Relaxed structures: SrAgGe3

In SrAgGe3, a fraction x of the Sr atoms was replaced by Ba. Every composition used one cell of 10 atoms with 2 of these sites, and the atoms and the lattice relaxed.

SrAgGe3 (Fmm2), relaxed in r2SCAN (our DFT code) (doubtful: the k-mesh, or the interpolation on it, may be too coarse):
{"group": "Fmm2", "cell": {"a": 6.449, "b": 6.5, "c": 10.467}, "sites": [["Ag", "4a", 0, 0, 0.6375], ["Ge", "4a", 0, 0, 0.3916], ["Ge", "8b", 0.25, 0.25, 0.2613], ["Sr", "4a", 0, 0, 0.0058]]}

SrAgGe3 (Fmm2), relaxed in PBEsol (our DFT code) (doubtful: the k-mesh, or the interpolation on it, may be too coarse):
{"group": "Fmm2", "cell": {"a": 6.408, "b": 6.443, "c": 10.364}, "sites": [["Ag", "4a", 0, 0, 0.6375], ["Ge", "4a", 0, 0, 0.3925], ["Ge", "8b", 0.25, 0.25, 0.2611], ["Sr", "4a", 0, 0, 0.0053]]}

SrAgGe3 (Fmm2), relaxed in WC (GPAW) (doubtful: the k-mesh, or the interpolation on it, may be too coarse):
{"group": "Fmm2", "cell": {"a": 6.423, "b": 6.455, "c": 10.392}, "sites": [["Ag", "4a", 0, 0, 0.6373], ["Ge", "4a", 0, 0, 0.3925], ["Ge", "8b", 0.25, 0.25, 0.2611], ["Sr", "4a", 0, 0, 0.0057]]}

SrAgGe3 (Fmm2), relaxed in r2SCAN+SOC (our DFT code) (doubtful: the k-mesh, or the interpolation on it, may be too coarse):
{"group": "Fmm2", "cell": {"a": 6.454, "b": 6.49, "c": 10.469}, "sites": [["Ag", "4a", 0, 0, 0.6374], ["Ge", "4a", 0, 0, 0.3916], ["Ge", "8b", 0.25, 0.25, 0.2613], ["Sr", "4a", 0, 0, 0.0059]]}

SrAgGe3 (Fmm2), relaxed in TM (VASP) (doubtful: the k-mesh, or the interpolation on it, may be too coarse):
{"group": "Fmm2", "cell": {"a": 6.368, "b": 6.428, "c": 10.391}, "sites": [["Ag", "4a", 0, 0, 0.6369], ["Ge", "4a", 0, 0, 0.3923], ["Ge", "8b", 0.25, 0.25, 0.2611], ["Sr", "4a", 0, 0, 0.0062]]}

SrAgGe3 (Fmm2), relaxed in HSE06 (our DFT code) (doubtful: the k-mesh, or the interpolation on it, may be too coarse):
{"group": "Fmm2", "cell": {"a": 6.423, "b": 6.475, "c": 10.61}, "sites": [["Ag", "4a", 0, 0, 0.6348], ["Ge", "4a", 0, 0, 0.3916], ["Ge", "8b", 0.25, 0.25, 0.2624], ["Sr", "4a", 0, 0, 0.0064]]}

SrAgGe3 (Fmm2), relaxed in optB88-vdW (CP2K):
{"group": "Fmm2", "cell": {"a": 6.613, "b": 6.631, "c": 10.697}, "sites": [["Ag", "4a", 0, 0, 0.635], ["Ge", "4a", 0, 0, 0.3918], ["Ge", "8b", 0.25, 0.25, 0.261], ["Sr", "4a", 0, 0, 0.0088]]}

BaSrAg2Ge6 (Amm2), relaxed in PBEsol (our DFT code) (doubtful: the k-mesh, or the interpolation on it, may be too coarse):
{"group": "Amm2", "cell": {"a": 6.471, "b": 6.509, "c": 10.365}, "sites": [["Ag", "2a", 0, 0, 0.3607], ["Ag", "2b", 0.5, 0, 0.8598], ["Ba", "2a", 0, 0, 0.9948], ["Ge", "2a", 0, 0, 0.6095], ["Ge", "2b", 0.5, 0, 0.1076], ["Ge", "8f", 0.2522, 0.249, 0.2394], ["Sr", "2b", 0.5, 0, 0.4947]]}

BaSrAg2Ge6 (Amm2), relaxed in WC (GPAW) (doubtful: the k-mesh, or the interpolation on it, may be too coarse):
{"group": "Amm2", "cell": {"a": 6.495, "b": 6.521, "c": 10.395}, "sites": [["Ag", "2a", 0, 0, 0.3609], ["Ag", "2b", 0.5, 0, 0.8599], ["Ba", "2a", 0, 0, 0.9942], ["Ge", "2a", 0, 0, 0.6097], ["Ge", "2b", 0.5, 0, 0.1076], ["Ge", "8f", 0.2524, 0.2489, 0.2395], ["Sr", "2b", 0.5, 0, 0.4944]]}

BaSrAg2Ge6 (Amm2), relaxed in r2SCAN+SOC (our DFT code) (doubtful: the k-mesh, or the interpolation on it, may be too coarse):
{"group": "Amm2", "cell": {"a": 6.531, "b": 6.561, "c": 10.492}, "sites": [["Ag", "2a", 0, 0, 0.3606], ["Ag", "2b", 0.5, 0, 0.8599], ["Ba", "2a", 0, 0, 0.9935], ["Ge", "2a", 0, 0, 0.6109], ["Ge", "2b", 0.5, 0, 0.1088], ["Ge", "8f", 0.253, 0.2488, 0.2392], ["Sr", "2b", 0.5, 0, 0.4942]]}

BaSrAg2Ge6 (Amm2), relaxed in HSE06 (our DFT code) (doubtful: the k-mesh, or the interpolation on it, may be too coarse):
{"group": "Amm2", "cell": {"a": 6.495, "b": 6.544, "c": 10.616}, "sites": [["Ag", "2a", 0, 0, 0.3628], ["Ag", "2b", 0.5, 0, 0.8626], ["Ba", "2a", 0, 0, 0.9938], ["Ge", "2a", 0, 0, 0.6103], ["Ge", "2b", 0.5, 0, 0.1088], ["Ge", "8f", 0.2524, 0.2492, 0.2383], ["Sr", "2b", 0.5, 0, 0.4935]]}

BaSrAg2Ge6 (Amm2), relaxed in optB88-vdW (CP2K):
{"group": "Amm2", "cell": {"a": 6.703, "b": 6.71, "c": 10.722}, "sites": [["Ag", "2a", 0, 0, 0.3628], ["Ag", "2b", 0.5, 0, 0.8621], ["Ba", "2a", 0, 0, 0.9911], ["Ge", "2a", 0, 0, 0.6105], ["Ge", "2b", 0.5, 0, 0.1082], ["Ge", "8f", 0.2535, 0.2488, 0.2396], ["Sr", "2b", 0.5, 0, 0.4915]]}

BaAgGe3 (Fmm2), relaxed in r2SCAN+SOC (our DFT code) (doubtful: the k-mesh, or the interpolation on it, may be too coarse):
{"group": "Fmm2", "cell": {"a": 6.594, "b": 6.623, "c": 10.545}, "sites": [["Ag", "4a", 0, 0, 0.6419], ["Ba", "4a", 0, 0, 0.0063], ["Ge", "4a", 0, 0, 0.3887], ["Ge", "8b", 0.25, 0.25, 0.2604]]}

BaAgGe3 (Fmm2), relaxed in HSE06 (our DFT code) (doubtful: the k-mesh, or the interpolation on it, may be too coarse):
{"group": "Fmm2", "cell": {"a": 6.557, "b": 6.603, "c": 10.641}, "sites": [["Ag", "4a", 0, 0, 0.6395], ["Ba", "4a", 0, 0, 0.0063], ["Ge", "4a", 0, 0, 0.3892], ["Ge", "8b", 0.25, 0.25, 0.2613]]}

BaAgGe3 (Fmm2), relaxed in optB88-vdW (CP2K):
{"group": "Fmm2", "cell": {"a": 6.771, "b": 6.781, "c": 10.782}, "sites": [["Ag", "4a", 0, 0, 0.6396], ["Ba", "4a", 0, 0, 0.0086], ["Ge", "4a", 0, 0, 0.3896], ["Ge", "8b", 0.25, 0.25, 0.2599]]}
